Relaxed structures: MoIr3

In MoIr3, one Ir atom in 18 was replaced by Ti or Zn. All runs used one cell of 24 atoms, in which the atoms and the lattice relaxed.

Ti substituting for Ir in MoIr3 (P63/mmc), 1 in 18, relaxed in r2SCAN:
24
Lattice="5.4989 0 4.3969 -2.7489 4.7775 4.3962 -2.7489 -4.7775 4.3962" pbc="T T T"
Ir -0.021 -1.583 3.314
Ir -1.357 0.799 3.308
Ir 1.375 0.826 3.299
Ir -2.749 -3.187 5.495
Mo -0.002 -3.199 5.458
Ir -1.376 -0.817 5.51
Ir 1.371 -0.813 5.503
Ir 4.132 -0.786 5.482
Mo -2.749 1.587 5.495
Ir 0.005 1.583 5.502
Mo 2.752 1.578 5.533
Ir -1.382 3.992 5.509
Ir 1.375 -3.952 7.692
Mo -2.747 -1.605 7.705
Ti 0.001 -1.564 7.694
Mo 2.748 -1.605 7.683
Ir -4.14 0.799 7.682
Ir -1.374 0.803 7.689
Ir 1.375 0.803 7.698
Mo 0.001 3.192 7.694
Ir 2.771 3.195 7.678
Ir -1.37 -0.813 9.885
Ir 1.377 -0.817 9.878
Ir -0.004 1.583 9.886

Ti substituting for Ir in MoIr3 (P63/mmc), 1 in 18, relaxed in PBEsol:
24
Lattice="5.4755 0 4.3784 -2.7372 4.7568 4.3776 -2.7372 -4.7568 4.3776" pbc="T T T"
Ir -0.019 -1.577 3.298
Ir -1.353 0.796 3.292
Ir 1.37 0.819 3.284
Mo -0.001 -3.182 5.442
Ir -2.737 -3.173 5.472
Ir -1.37 -0.811 5.485
Ir 1.365 -0.808 5.479
Ir 4.114 -0.784 5.461
Mo -2.737 1.582 5.472
Ir 0.004 1.576 5.478
Mo 2.74 1.574 5.503
Ir -1.376 3.973 5.483
Ir 2.757 3.18 7.647
Ir 1.369 -3.938 7.661
Mo -2.735 -1.595 7.67
Ti 0.001 -1.561 7.661
Mo 2.736 -1.595 7.652
Ir -4.121 0.796 7.652
Ir -1.368 0.798 7.658
Ir 1.37 0.798 7.665
Mo 0.001 3.176 7.661
Ir -1.364 -0.808 9.843
Ir 1.371 -0.811 9.838
Ir -0.003 1.576 9.844

Ti substituting for Ir in MoIr3 (P63/mmc), 1 in 18, relaxed in HSE06:
24
Lattice="5.4663 0 4.3758 -2.732 4.7529 4.3743 -2.732 -4.7529 4.3743" pbc="T T T"
Ir -0.023 -1.577 3.301
Ir -1.346 0.797 3.296
Ir 1.366 0.821 3.284
Mo -0.001 -3.187 5.422
Ir -2.732 -3.173 5.468
Ir -1.367 -0.815 5.481
Ir 1.364 -0.81 5.476
Ir 4.108 -0.779 5.455
Mo -2.732 1.577 5.468
Ir 0.008 1.578 5.473
Mo 2.736 1.566 5.516
Ir -1.374 3.974 5.483
Mo 2.724 -1.596 7.644
Ir -4.118 0.797 7.64
Ir 2.758 3.176 7.636
Ir 1.368 -3.932 7.654
Mo -2.721 -1.596 7.667
Ti 0.001 -1.553 7.656
Ir -1.367 0.799 7.651
Ir 1.37 0.799 7.661
Mo 0.001 3.18 7.656
Ir -1.362 -0.81 9.835
Ir 1.37 -0.815 9.831
Ir -0.005 1.578 9.839

Zn substituting for Ir in MoIr3 (P63/mmc), 1 in 18, relaxed in r2SCAN:
24
Lattice="5.501 0 4.3925 -2.7498 4.7597 4.3917 -2.7498 -4.7597 4.3917" pbc="T T T"
Ir -0.017 -1.581 3.306
Ir -1.362 0.803 3.283
Ir 1.358 0.811 3.285
Ir -2.75 -3.183 5.49
Mo 0.005 -3.171 5.467
Ir -1.382 -0.818 5.481
Ir 1.37 -0.814 5.481
Ir 4.127 -0.796 5.486
Mo -2.75 1.579 5.49
Ir 0.002 1.569 5.498
Mo 2.746 1.588 5.513
Ir -1.376 3.964 5.494
Ir 1.393 -3.948 7.695
Mo -2.752 -1.596 7.691
Mo 2.754 -1.596 7.681
Zn 0.001 -1.533 7.686
Ir -4.138 0.803 7.697
Ir -1.378 0.809 7.688
Ir 1.379 0.809 7.684
Mo 0.001 3.185 7.686
Ir 2.769 3.179 7.674
Ir -1.369 -0.814 9.891
Ir 1.383 -0.818 9.891
Ir 0 1.569 9.873

Zn substituting for Ir in MoIr3 (P63/mmc), 1 in 18, relaxed in PBEsol:
24
Lattice="5.4773 0 4.375 -2.7379 4.7408 4.3741 -2.7379 -4.7408 4.3741" pbc="T T T"
Ir -0.015 -1.577 3.292
Ir -1.357 0.799 3.27
Ir 1.353 0.804 3.272
Mo 0.005 -3.159 5.447
Ir -2.738 -3.167 5.468
Ir -1.375 -0.811 5.458
Ir 1.365 -0.808 5.458
Ir 4.109 -0.792 5.466
Mo -2.738 1.573 5.468
Ir 0.002 1.565 5.476
Mo 2.735 1.582 5.489
Ir -1.37 3.948 5.471
Ir 2.754 3.164 7.644
Ir 1.387 -3.937 7.664
Mo -2.739 -1.588 7.66
Mo 2.741 -1.588 7.651
Zn 0.001 -1.536 7.655
Ir -4.119 0.799 7.666
Ir -1.371 0.805 7.657
Ir 1.372 0.805 7.654
Mo 0.001 3.172 7.655
Ir -0.001 1.565 9.835
Ir -1.363 -0.808 9.852
Ir 1.377 -0.811 9.853

Zn substituting for Ir in MoIr3 (P63/mmc), 1 in 18, relaxed in HSE06:
24
Lattice="5.4744 0 4.3687 -2.7369 4.7344 4.3684 -2.7369 -4.7344 4.3684" pbc="T T T"
Ir -0.02 -1.573 3.291
Ir -1.353 0.802 3.265
Ir 1.347 0.808 3.267
Mo 0.007 -3.154 5.434
Ir -1.379 -0.818 5.448
Ir 1.366 -0.814 5.448
Ir -2.737 -3.168 5.46
Ir 4.107 -0.792 5.456
Mo -2.737 1.569 5.46
Ir 0.003 1.561 5.468
Mo 2.73 1.58 5.487
Ir -1.369 3.942 5.466
Mo -2.742 -1.589 7.65
Mo 2.743 -1.589 7.64
Zn 0 -1.519 7.645
Ir -1.377 0.808 7.647
Ir 1.378 0.808 7.642
Mo 0 3.171 7.645
Ir 2.758 3.161 7.631
Ir 1.391 -3.926 7.655
Ir -4.121 0.802 7.656
Ir -1.365 -0.814 9.841
Ir 1.38 -0.818 9.841
Ir -0.002 1.561 9.822
